Relaxed structures: GaAlSb2

In GaAlSb2, every Al atom was replaced by B or In. Each began in the structure of GaAlSb2, and the atoms and the lattice relaxed within its symmetry.

GaAlSb2 (C2/m), relaxed in LDA (SIESTA):
{"group": "C2/m", "cell": {"a": 7.52, "b": 3.219, "c": 7.556, "beta": 97.8}, "sites": [["Al", "2a", 0, 0, 0], ["Ga", "2d", 0, 0.5, 0.5], ["Sb", "4i", 0.248, 0.5, 0.2403]]}

GaBSb2 (C2/m), unstable to distortion according to a learned potential, relaxed in PBE (our DFT code):
{"group": "C2/m", "cell": {"a": 6.234, "b": 3.601, "c": 7.554, "beta": 106.37}, "sites": [["B", "2a", 0, 0, 0], ["Ga", "2d", 0, 0.5, 0.5], ["Sb", "4i", 0.2302, 0.5, 0.1903]]}

GaBSb2 (C2/m), unstable to distortion according to a learned potential, relaxed in r2SCAN (our DFT code):
{"group": "C2/m", "cell": {"a": 6.277, "b": 3.642, "c": 7.2, "beta": 107.18}, "sites": [["B", "2a", 0, 0, 0], ["Ga", "2d", 0, 0.5, 0.5], ["Sb", "4i", 0.2343, 0.5, 0.2003]]}

GaBSb2 (C2/m), unstable to distortion according to a learned potential, relaxed in LDA (SIESTA):
{"group": "C2/m", "cell": {"a": 6.204, "b": 3.576, "c": 7.288, "beta": 106.85}, "sites": [["B", "2a", 0, 0, 0], ["Ga", "2d", 0, 0.5, 0.5], ["Sb", "4i", 0.2328, 0.5, 0.1969]]}

GaInSb2 (C2/m), unstable to distortion according to a learned potential, relaxed in r2SCAN (our DFT code):
{"group": "C2/m", "cell": {"a": 7.83, "b": 3.307, "c": 7.897, "beta": 97.02}, "sites": [["Ga", "2d", 0, 0.5, 0.5], ["In", "2a", 0, 0, 0], ["Sb", "4i", 0.2417, 0, 0.7304]]}

GaInSb2 (C2/m), unstable to distortion according to a learned potential, relaxed in LDA (SIESTA):
{"group": "C2/m", "cell": {"a": 7.772, "b": 3.241, "c": 7.833, "beta": 96.92}, "sites": [["Ga", "2d", 0, 0.5, 0.5], ["In", "2a", 0, 0, 0], ["Sb", "4i", 0.2428, 0, 0.732]]}
